Relaxed structures: Bi3AsS6

The amount of Sb in Bi3AsS6 was varied, by putting it in place of one Bi atom (site 1 of 2) in cells of 40 and 20 atoms. In each cell the atoms and the lattice relaxed.

Bi3AsS6 (Cmc21), relaxed in PBEsol:
{"group": "Cmc2_1", "cell": {"a": 10.825, "b": 13.574, "c": 6.709}, "sites": [["As", "4a", 0, 0.3305, 0.4297], ["Bi", "4a", 0, 0.1038, 0.0246], ["Bi", "8b", 0.1862, 0.3918, 0.9736], ["S", "4a", 0, 0.2665, 0.7839], ["S", "4a", 0, 0.4802, 0.1847], ["S", "8b", 0.1558, 0.2456, 0.2713], ["S", "8b", 0.1655, 0.0258, 0.7593]]}

Sb substituting for Bi (site 1 of 2) in Bi3AsS6 (Cmc21), 8.33% Sb, relaxed in HSE06 (doubtful: the cells may differ in a second way, such as a distortion that only some of them made, so their differences needn't come from the stated change):
40
Lattice="-10.8998 0 0 5.4499 -7.0552 7.1665 -5.4499 6.8818 6.9931" pbc="T T T"
S -9.072 -0.331 1.643
S -1.822 -0.331 1.643
S -5.447 -0.32 2.358
Bi -7.466 -1.661 3.311
Bi -3.429 -1.661 3.311
Bi -10.897 1.237 3.778
As -5.447 2.234 4.279
S -5.447 -3.295 4.848
S -10.897 3.619 5.081
S -9.023 0.151 5.221
S -1.872 0.151 5.221
S -7.156 3.448 5.176
S -3.738 3.448 5.176
S -1.704 -3.456 5.37
S 1.71 -3.456 5.37
S -5.447 0.422 5.756
Bi 0.003 -1.668 7.094
Bi -7.553 1.545 7.08
Bi -3.341 1.545 7.08
Bi -5.447 5.303 7.134
As -10.897 4.408 7.182
Bi -2.081 -5.321 7.293
Bi 2.087 -5.321 7.293
As -5.447 -2.534 7.978
S -12.554 3.373 8.323
S -9.24 3.373 8.323
S -5.447 3.087 8.433
S 0.003 -3.864 8.543
S -8.954 -0.54 8.637
S -1.941 -0.54 8.637
S -7.109 -3.72 8.952
S -3.785 -3.72 8.952
S -5.447 -0.674 9.419
Bi -7.755 -1.581 10.641
Bi -3.139 -1.581 10.641
Sb -10.897 1.384 10.847
As -5.447 2.222 11.47
S -9.095 0.33 12.239
S -1.799 0.33 12.239
S -5.447 0.382 12.894

Sb substituting for Bi (site 1 of 2) in Bi3AsS6 (Cmc21), 8.33% Sb, relaxed in PBEsol (doubtful: the cells may differ in a second way, such as a distortion that only some of them made, so their differences needn't come from the stated change):
40
Lattice="-10.8353 0 0 5.4176 -6.7657 6.775 -5.4176 6.7604 6.7695" pbc="T T T"
S -9.055 -0.336 1.588
S -1.775 -0.336 1.588
S -5.415 -0.159 2.143
Bi -10.832 1.311 3.274
Bi -7.406 -1.485 3.427
Bi -3.424 -1.485 3.427
As -5.415 2.222 3.959
S -5.415 -3.17 4.731
S -1.691 -3.309 4.945
S 1.697 -3.309 4.945
S -10.832 3.592 4.892
S -8.998 0.288 4.988
S -1.832 0.288 4.988
S -7.123 3.433 4.966
S -3.707 3.433 4.966
S -5.415 0.313 5.492
Bi 0.003 -1.439 6.576
Bi -5.415 5.288 6.616
Bi -2.001 -5.227 6.978
Bi 2.006 -5.227 6.978
Bi -7.463 1.45 6.962
Bi -3.367 1.45 6.962
As -10.832 4.383 7.079
As -5.415 -2.297 7.431
S 0.003 -3.617 8.166
S -5.415 3.118 8.174
S -12.517 3.309 8.21
S -9.148 3.309 8.21
S -9.022 -0.389 8.367
S -1.807 -0.389 8.367
S -7.099 -3.473 8.45
S -3.731 -3.473 8.45
S -5.415 -0.369 8.886
Sb -10.832 1.476 10.136
Bi -7.569 -1.419 10.34
Bi -3.261 -1.419 10.34
As -5.415 2.264 10.728
S -9.079 0.433 11.749
S -1.75 0.433 11.749
S -5.415 0.337 12.268

Sb substituting for Bi (site 1 of 2) in Bi3AsS6 (Cmc21), 8.33% Sb, relaxed in r2SCAN (doubtful: the cells may differ in a second way, such as a distortion that only some of them made, so their differences needn't come from the stated change):
40
Lattice="-10.9271 0 0 5.4635 -7.0048 7.0947 -5.4635 6.8861 6.9759" pbc="T T T"
S -9.103 -0.327 1.622
S -1.818 -0.327 1.622
S -5.461 -0.275 2.318
Bi -7.485 -1.61 3.342
Bi -3.436 -1.61 3.342
Bi -10.924 1.259 3.665
As -5.461 2.256 4.25
S -5.461 -3.266 4.845
S -10.924 3.625 5.063
S -9.039 0.191 5.168
S -1.882 0.191 5.168
S -7.178 3.476 5.157
S -3.744 3.476 5.157
S -1.708 -3.428 5.273
S 1.714 -3.428 5.273
S -5.461 0.417 5.731
Bi 0.003 -1.621 6.976
Bi -5.461 5.306 7.042
Bi -7.574 1.526 7.099
Bi -3.347 1.526 7.099
As -10.924 4.402 7.18
Bi -2.074 -5.304 7.25
Bi 2.08 -5.304 7.25
As -5.461 -2.483 7.899
S -12.601 3.376 8.326
S -9.247 3.376 8.326
S -5.461 3.111 8.417
S 0.003 -3.803 8.48
S -8.998 -0.508 8.587
S -1.923 -0.508 8.587
S -7.134 -3.674 8.877
S -3.788 -3.674 8.877
S -5.461 -0.597 9.332
Bi -7.758 -1.532 10.612
Bi -3.164 -1.532 10.612
Sb -10.924 1.439 10.748
As -5.461 2.242 11.356
S -9.125 0.372 12.168
S -1.796 0.372 12.168
S -5.461 0.391 12.811

Sb substituting for Bi (site 1 of 2) in Bi3AsS6 (Cmc21), 16.7% Sb, relaxed in HSE06 (doubtful: the cells may differ in a second way, such as a distortion that only some of them made, so their differences needn't come from the stated change):
20
Lattice="0 0.1414 6.9801 5.4437 -7.1584 -0.1426 5.4437 7.1584 0.1426" pbc="T T T"
Bi 5.444 5.819 0.413
As 5.444 -2.351 0.751
S 3.719 -3.54 1.648
S 7.168 -3.54 1.648
S 1.907 -0.279 1.648
S 8.98 -0.279 1.648
S 5.444 3.454 1.668
S 5.444 -0.544 2.237
Bi 3.341 -1.713 3.489
Bi 7.546 -1.713 3.489
Sb 5.444 -5.383 3.653
As 5.444 2.642 3.797
S 5.444 -3.302 4.91
S 3.817 3.686 4.971
S 7.07 3.686 4.971
S 1.781 0.505 5.137
S 9.107 0.505 5.137
S 5.444 0.439 5.871
Bi 3.34 1.671 6.837
Bi 7.547 1.671 6.837

Sb substituting for Bi (site 1 of 2) in Bi3AsS6 (Cmc21), 16.7% Sb, relaxed in PBEsol (doubtful: the cells may differ in a second way, such as a distortion that only some of them made, so their differences needn't come from the stated change):
20
Lattice="0 0.0015 6.7148 5.4207 -6.7666 -0.0013 5.4207 6.7666 0.0013" pbc="T T T"
Bi 3.378 1.389 0.108
Bi 7.464 1.389 0.108
As 5.421 -2.296 0.642
S 5.421 3.185 1.491
S 3.712 -3.491 1.647
S 7.13 -3.491 1.647
S 1.866 -0.371 1.563
S 8.975 -0.371 1.563
S 5.421 -0.37 2.091
Sb 5.421 -5.206 3.246
Bi 3.393 -1.492 3.576
Bi 7.449 -1.492 3.576
As 5.421 2.4 3.717
S 5.421 -3.195 4.741
S 1.745 0.428 4.923
S 9.096 0.428 4.923
S 3.761 3.487 4.869
S 7.081 3.487 4.869
S 5.421 0.154 5.484
Bi 5.421 5.44 6.569

Sb substituting for Bi (site 1 of 2) in Bi3AsS6 (Cmc21), 16.7% Sb, relaxed in r2SCAN (doubtful: the cells may differ in a second way, such as a distortion that only some of them made, so their differences needn't come from the stated change):
20
Lattice="0 0.087 6.9102 5.4679 -7.0522 -0.0875 5.4679 7.0522 0.0875" pbc="T T T"
Bi 5.468 5.681 0.199
As 5.468 -2.365 0.773
S 1.925 -0.343 1.572
S 9.011 -0.343 1.572
S 5.468 3.378 1.617
S 3.739 -3.562 1.689
S 7.197 -3.562 1.689
S 5.468 -0.503 2.219
Sb 5.468 -5.296 3.516
Bi 3.364 -1.645 3.545
Bi 7.571 -1.645 3.545
As 5.468 2.628 3.789
S 5.468 -3.269 4.88
S 1.793 0.49 5.034
S 9.142 0.49 5.034
S 3.828 3.67 4.974
S 7.108 3.67 4.974
S 5.468 0.329 5.757
Bi 3.364 1.541 6.836
Bi 7.572 1.541 6.836
